Relaxed structures: Y8CTe3S3

One point defect at a time was put into Y8CTe3S3: Y vacancy (5-fold site); Te-on-Y antisite (5-fold site); Te vacancy. The perfect cell has 30 atoms. Its lattice was held, and the atoms relaxed.

Y8CTe3S3 (R-3m), relaxed in r2SCAN:
{"group": "R-3m", "cell": {"a": 7.984, "c": 20.981}, "sites": [["C", "3a", 0, 0, 0], ["S", "9e", 0, 0.5, 0], ["Te", "9d", 0, 0.5, 0.5], ["Y", "6c", 0, 0, 0.2664], ["Y", "18h", 0.0283, 0.5142, 0.7316]]}

Y8CTe3S3 (R-3m), relaxed in PBEsol:
{"group": "R-3m", "cell": {"a": 7.868, "c": 20.794}, "sites": [["C", "3a", 0, 0, 0], ["S", "9e", 0, 0.5, 0], ["Te", "9d", 0, 0.5, 0.5], ["Y", "6c", 0, 0, 0.2662], ["Y", "18h", 0.0279, 0.5139, 0.7317]]}

A neutral Y vacancy (5-fold site) in Y8CTe3S3 (R-3m), 30-atom cell, relaxed in r2SCAN:
29
Lattice="-3.9918 6.9139 0 -3.9918 -6.9139 0 0 4.6093 13.9874" pbc="T T T"
S -5.99 3.458 0.021
C -3.99 6.913 0.012
Y -3.987 -4.806 1.389
Y -6.138 -1.065 1.355
Y -1.823 -1.058 1.389
Y -3.985 2.301 1.408
Te -5.963 1.108 3.495
Te -1.992 1.15 3.532
Te -3.941 4.61 3.495
Y -5.9 3.406 5.502
Y -3.975 6.904 5.6
Y -3.974 0.237 5.691
Y -2.192 3.323 5.691
C -4.204 2.427 6.814
S -7.977 2.303 7.008
S -5.983 5.757 7.008
S -1.994 5.761 7.056
Y -5.764 1.307 8.33
Y -4.014 4.338 8.33
Y -3.977 -2.313 8.466
Te -3.944 0.027 10.475
Te -1.995 3.402 10.475
Te -5.979 3.452 10.507
Y -3.967 2.29 12.55
Y -1.793 5.644 12.609
Y -6.175 5.67 12.642
Y -4.006 9.427 12.642
S -5.972 1.145 13.981
S -3.978 4.599 13.981

A neutral Y vacancy (5-fold site) in Y8CTe3S3 (R-3m), 30-atom cell, relaxed in PBEsol:
29
Lattice="-3.9339 6.8136 0 -3.9339 -6.8136 0 0 4.5424 13.8625" pbc="T T T"
S -5.899 3.406 0.019
C -3.93 6.812 0.008
Y -6.044 -1.053 1.34
Y -3.928 -4.736 1.375
Y -1.797 -1.044 1.375
Y -3.928 2.268 1.408
Te -5.876 1.088 3.466
Te -1.964 1.134 3.495
Te -3.88 4.544 3.466
Y -5.825 3.363 5.459
Y -3.925 6.809 5.55
Y -3.913 0.235 5.647
Y -2.16 3.272 5.647
C -4.148 2.395 6.76
S -5.898 5.685 6.96
S -1.966 5.678 6.983
S -3.938 9.08 6.96
Y -5.693 1.279 8.265
Y -3.954 4.291 8.265
Y -3.925 -2.277 8.392
Te -3.864 0.036 10.37
Te -1.963 3.328 10.37
Te -5.892 3.402 10.415
Y -3.911 2.258 12.437
Y -6.08 5.589 12.522
Y -1.764 5.561 12.478
Y -3.947 9.284 12.522
S -5.89 1.121 13.85
S -3.915 4.54 13.85

A neutral Te-on-Y antisite (5-fold site) in Y8CTe3S3 (R-3m), 30-atom cell, relaxed in r2SCAN:
30
Lattice="-3.9918 6.9139 0 -3.9918 -6.9139 0 0 4.6093 13.9874" pbc="T T T"
S -5.974 3.449 0.05
S -5.961 -3.46 0.067
S -3.976 -0.021 0.067
C -3.971 6.902 0.087
Y -6.116 -1.078 1.373
Y -3.954 -4.802 1.452
Y -1.81 -1.089 1.452
Y -3.982 2.299 1.457
Te -5.944 1.026 3.5
Te -1.959 1.131 3.536
Te -3.86 4.635 3.5
Y -5.842 3.373 5.352
Y -3.93 0.125 5.615
Y -2.074 3.341 5.615
Y -4.004 6.921 5.643
C -4.258 2.458 6.6
S -7.772 2.378 6.902
S -5.945 5.542 6.902
S -5.966 -1.165 7.025
Te -2.793 1.613 7.956
Y -5.724 1.27 8.315
Y -3.962 4.322 8.315
Y -3.969 -2.318 8.477
Te -5.963 3.443 10.5
Te -4.085 -0.052 10.65
Te -1.997 3.564 10.65
Y -3.966 2.29 12.614
Y -6.177 5.65 12.69
Y -3.989 9.439 12.69
Y -1.804 5.651 12.781

A neutral Te-on-Y antisite (5-fold site) in Y8CTe3S3 (R-3m), 30-atom cell, relaxed in PBEsol:
30
Lattice="-3.9339 6.8136 0 -3.9339 -6.8136 0 0 4.5424 13.8625" pbc="T T T"
S -5.881 3.395 0.045
S -5.881 -3.413 0.06
S -3.918 -0.014 0.06
C -3.91 6.8 0.084
Y -3.895 -4.729 1.435
Y -6.021 -1.066 1.361
Y -1.786 -1.076 1.435
Y -3.925 2.266 1.455
Te -5.856 1.011 3.47
Te -1.932 1.115 3.5
Te -3.803 4.566 3.47
Y -5.763 3.328 5.319
Y -3.874 0.128 5.572
Y -2.047 3.291 5.572
Y -3.938 6.816 5.578
C -4.188 2.418 6.561
S -7.682 2.333 6.848
S -5.861 5.486 6.848
S -5.879 -1.148 6.96
Te -2.735 1.579 7.921
Y -5.662 1.251 8.245
Y -3.914 4.278 8.245
Y -3.905 -2.288 8.39
Te -5.872 3.39 10.412
Te -4.02 -0.047 10.536
Te -1.969 3.505 10.536
Y -3.906 2.255 12.501
Y -6.084 5.57 12.566
Y -3.932 9.298 12.566
Y -1.779 5.569 12.659

A neutral Te vacancy in Y8CTe3S3 (R-3m), 30-atom cell, relaxed in r2SCAN:
{"group": "C2/m", "cell": {"a": 13.828, "b": 7.984, "c": 14.727, "beta": 108.24}, "sites": [["C", "4i", 0.2493, 0.5, 0.7464], ["S", "4i", 0.2473, 0, 0.7434], ["S", "8j", 0.0015, 0.2487, 0.2521], ["Te", "2a", 0, 0, 0], ["Te", "4e", 0.25, 0.25, 0], ["Te", "4f", 0.25, 0.25, 0.5], ["Y", "4i", 0.1157, 0.5, 0.3559], ["Y", "4i", 0.1169, 0, 0.8492], ["Y", "4i", 0.1284, 0.5, 0.8438], ["Y", "4i", 0.1299, 0, 0.3501], ["Y", "8j", 0.1349, 0.2759, 0.6454], ["Y", "8j", 0.1432, 0.2289, 0.1552]]}

A neutral Te vacancy in Y8CTe3S3 (R-3m), 30-atom cell, relaxed in PBEsol:
{"group": "C2/m", "cell": {"a": 13.627, "b": 7.868, "c": 14.588, "beta": 108.14}, "sites": [["C", "4i", 0.2479, 0.5, 0.7462], ["S", "4i", 0.2465, 0, 0.7432], ["S", "8j", 0.0016, 0.2495, 0.2523], ["Te", "2a", 0, 0, 0], ["Te", "4e", 0.25, 0.25, 0], ["Te", "4f", 0.25, 0.25, 0.5], ["Y", "4i", 0.1164, 0, 0.8493], ["Y", "4i", 0.1173, 0.5, 0.3555], ["Y", "4i", 0.128, 0.5, 0.8445], ["Y", "4i", 0.1302, 0, 0.3497], ["Y", "8j", 0.135, 0.2754, 0.6456], ["Y", "8j", 0.1433, 0.2292, 0.1552]]}
